FeAsO4 (Pmn21)

The starting structure is a calculated one from the Alexandria database (agm003740815).

Method
We optimised the atoms and lattice with plane-wave r2SCAN in VASP, keeping the symmetry. We then ran the hybrid HSE06 (VASP) and local-orbital PBEsol+U (SIESTA; U = 3.5 eV on Fe 3d) on the result. For comparison we relaxed it with PBEsol (GPAW).

Computing times, on virtual CPUs of a shared AMD EPYC server
Method | k-points | One run
r2SCAN (VASP) | 5×6×6 | not given
r2SCAN (GPAW) | 5×6×6 | 9.1 min on 8 CPUs
PBEsol (GPAW) | 5×6×6 | 2.5 min on 8 CPUs
PBEsol+U (SIESTA) | 5×6×6 | not given
TASK (VASP) | 5×6×6 | not given
HSE06 (VASP) | 3×3×3 | not given
PBEsol+DMFT (w2dynamics) | 8×8×6 | not given
One run is the wall time to compute the 12-atom cell from scratch, at fixed geometry with those k-points, plus any analysis of its bands, orbitals and charges, which differs between methods. DMFT's k-points and times are for primitive cells, which can have fewer atoms, and one run covers its bands and all the iterations of its loop.

Bulk FeAsO4 was computed with parallel spins. At its relaxed geometry under PBEsol, one antiparallel start ends about 155 meV per magnetic atom lower, so the moment, gap and stability given are not the ground state's. A review of the runs doubts the band gap from HSE06 (VASP), as the k-points may have missed a band edge, or a crossing of bands.

Structure
data_FeAsO4
_symmetry_space_group_name_H-M 'Pmn21'
_symmetry_Int_Tables_number 31
_cell_length_a 5.812
_cell_length_b 4.897
_cell_length_c 4.698
_cell_angle_alpha 90
_cell_angle_beta 90
_cell_angle_gamma 90
loop_
_atom_site_label
_atom_site_fract_x
_atom_site_fract_y
_atom_site_fract_z
O1 0 0.3272 0.2932
O2 0 0.6919 0.7862
O3 0.2762 0.1738 0.786
Fe1 0 0.0504 0.9975
As1 0 0.6405 0.4336

Fe has 6 O at 1.94 to 2.18 Å; As has 4 O at 1.67 to 1.73 Å.

Properties
Band gap (eV): r2SCAN gives 1.35, HSE06 gives 3.10, PBEsol gives 0.29, PBEsol+U gives 1.54
Formation energy (eV/atom): r2SCAN gives −1.408, PBEsol gives −1.098
Spin moment per atom (μB): r2SCAN gives 0.83, HSE06 gives 0.83, PBEsol gives 0.83, PBEsol+U gives 0.83
Volume per atom (Å³): r2SCAN gives 11.14, PBEsol gives 11.28
Harmonic-mean electron mass (m_e): r2SCAN gives 3.079

In r2SCAN the valence edge is mainly O p and Fe d; the conduction edge is mainly Fe d. Dynamical mean-field theory (PBEsol+DMFT in w2dynamics; U = 7.2 eV and J = 0.82 eV on Fe d; a static U of 2 eV on As p and 8 eV on O p) describes the paramagnet at 600 K. Such results depend on U and J, and a gap is typically 0.6 eV off. The paramagnet is an insulator, whose states are 41% Fe d just below the gap and 87% just above. It has a gap of about 4.2 eV and unscreened d moments of up to 4.7 μB.

Stability
At 0 K, PBEsol in the program VASP finds no imaginary vibration at the zone centre.